Relaxed structures: SmIr3B

In SmIr3B, every Sm atom was replaced by Sc, Zr or La. Each began in the structure of SmIr3B, and the atoms and the lattice relaxed within its symmetry.

ZrIr3B (Pm-3m), relaxed in PBEsol (VASP):
{"group": "Pm-3m", "cell": {"a": 4.136}, "sites": [["B", "1b", 0.5, 0.5, 0.5], ["Ir", "3c", 0, 0.5, 0.5], ["Zr", "1a", 0, 0, 0]]}
